Crystal record: ZrScGa4 (P6/mmm)

ZrScGa4 was modelled from ZrTiB4 (P6/mmm) by replacing Ti by Sc, then replacing B by Ga.

Method
Structure relaxed by r2SCAN in our DFT code. Relaxed separately: the hybrid HSE06 (our DFT code) and PBEsol (our DFT code).

Computing times, on virtual CPUs of a shared AMD EPYC server
Method | k-points | One run
r2SCAN (our DFT code) | 13×13×5 | 43 s on 1 CPU
r2SCAN (VASP) | 13×13×5 | not given
PBEsol (our DFT code) | 13×13×5 | 34 s on 1 CPU
LAK (VASP) | 13×13×5 | not given
HSE06 (our DFT code) | 11×11×4 | 49 s on 6 CPUs
RPA@r2SCAN (VASP) | n/a | not given
One run is the wall time to compute the 6-atom cell from scratch, at fixed geometry with those k-points, plus any analysis of its bands, orbitals and charges, which differs between methods. The RPA's time for a cell covers about twenty starts of its program, on the primitive cell and several k-meshes, which count as one run.

The cell's proportions changed by 48% as it relaxed. A machine-learned potential finds that this structure, once disturbed, distorts and gains at least 61 meV per atom. HSE06 tends to make a metal's bands too wide and its moments too large, so a GGA is often nearer to measurement. The density of states is a broadened average over interpolated bands, and can be 20% or more from the value at the Fermi level itself.

Structure
The crystal is hexagonal (P6/mmm). Its primitive cell in fractional coordinates:
a, b, c = 4.287, 4.287, 6.55 Å; α, β, γ = 90°, 90°, 120°
Ga 0.3333 0.6667 0.2547
Ga 0.6667 0.3333 0.7453
Ga 0.6667 0.3333 0.2547
Ga 0.3333 0.6667 0.7453
Sc 0 0 0.5
Zr 0 0 0

Properties
Property | Method and value
Formation energy (eV/atom) | r2SCAN gives −0.578, HSE06 gives −0.564, PBEsol gives −0.574
Volume per atom (Å³) | r2SCAN gives 17.37, HSE06 gives 17.63, PBEsol gives 17.00
Bulk modulus (GPa) | HSE06 gives 81, PBEsol gives 105
Density of states at E_F (states/eV per atom) | r2SCAN gives 0.27, HSE06 gives 0.26, PBEsol gives 0.29
Highest phonon at Γ (cm⁻¹) | HSE06 gives 268, PBEsol gives 259

It has no band gap in r2SCAN, and the states at the Fermi level are mainly Zr d, Sc d and Ga p. It has none in HSE06 either.

Stability
At 0 K, PBEsol finds no imaginary vibration at the zone centre, though the machine-learned potential PET-OMAD-S finds it unstable, with imaginary vibration in a supercell of 48 atoms (down to 49i cm⁻¹). The RPA's numerical error is about 5 meV per atom in a crystal with a clear gap and 15 in one without, or at times three times that, so it doesn't resolve smaller differences. In RPA@r2SCAN (VASP), at the r2SCAN geometry, this crystal's formation energy from the elements is −0.538 eV/atom.